Relaxed structures: GeSSe

In a sheet of GeSSe, every Ge atom was replaced by Mo or Hf. Each began in the structure of GeSSe, and the atoms and the in-plane lattice relaxed within its symmetry.

A sheet of MoSSe, unstable to distortion according to a learned potential, relaxed in PBE (GPAW):
3
Lattice="3.2173 0 0 -1.6086 2.7863 0 0 0 16.046" pbc="T T F"
Se 0 0 6.342
Mo 1.609 0.929 8.128
S 0 1.858 9.677

A sheet of MoSSe, held on the lattice of GeSSe, relaxed in PBE (GPAW):
3
Lattice="3.5354 0 0 -1.7677 3.0617 0 0 0 15.8987" pbc="T T F"
Se 0 0 6.438
Mo 1.768 1.021 8.06
S 0 2.041 9.424
